Relaxed structures: TiO2

Films of TiO2 with (10-11) faces were cut to different thicknesses. Each has the bulk's composition, and bare surfaces. The in-plane lattice was held at the bulk's, and all atoms relaxed.

TiO2 (P3121), relaxed in r2SCAN+rVV10 (our DFT code):
{"group": "P3_121", "cell": {"a": 5.404, "c": 5.888}, "sites": [["O", "6c", 0.1173, 0.706, 0.4351], ["Ti", "3a", 0, 0.4516, "2/3"]]}

TiO2 (P3121), relaxed in LDA+U (SIESTA):
{"group": "P3_121", "cell": {"a": 5.349, "c": 5.831}, "sites": [["O", "6c", 0.1044, 0.6963, 0.4277], ["Ti", "3a", 0, 0.4451, "2/3"]]}

The (10-11) surface of TiO2 (P3121), 3.9 Å film, relaxed in r2SCAN (our DFT code) (doubtful):
9
Lattice="5.7095 0 0 -2.8548 7.9878 0 0 0 15.9758" pbc="T T F"
O 0.039 3.276 6.988
O -1.308 6.131 6.988
O 3.648 0.709 7.582
Ti -0.634 1.857 7.988
Ti -0.634 4.703 7.988
Ti -0.634 7.55 7.988
O 0.793 0.709 8.394
O 4.402 3.276 8.988
O 0.039 6.131 8.988

The (10-11) surface of TiO2 (P3121), 3.9 Å film, relaxed in r2SCAN+rVV10 (our DFT code):
9
Lattice="5.6923 0 0 -2.8461 7.9682 0 0 0 15.9758" pbc="T T F"
O 0.046 3.268 6.99
O -1.311 6.116 6.99
O 3.637 0.708 7.571
Ti -0.632 1.851 7.988
Ti -0.632 4.692 7.988
Ti -0.632 7.532 7.988
O 0.791 0.708 8.404
O 4.382 3.268 8.986
O 0.046 6.116 8.986

The (10-11) surface of TiO2 (P3121), 3.9 Å film, relaxed in LDA+U (SIESTA):
9
Lattice="5.356 0 0 -2.678 7.4445 0 0 0 15.9758" pbc="T T F"
O 0.177 3.024 7.018
O -1.367 5.743 7.018
O 3.422 0.661 7.263
Ti -0.595 1.672 7.988
Ti -0.595 4.383 7.988
Ti -0.595 7.095 7.988
O 0.744 0.661 8.713
O 3.989 3.024 8.958
O 0.177 5.743 8.958
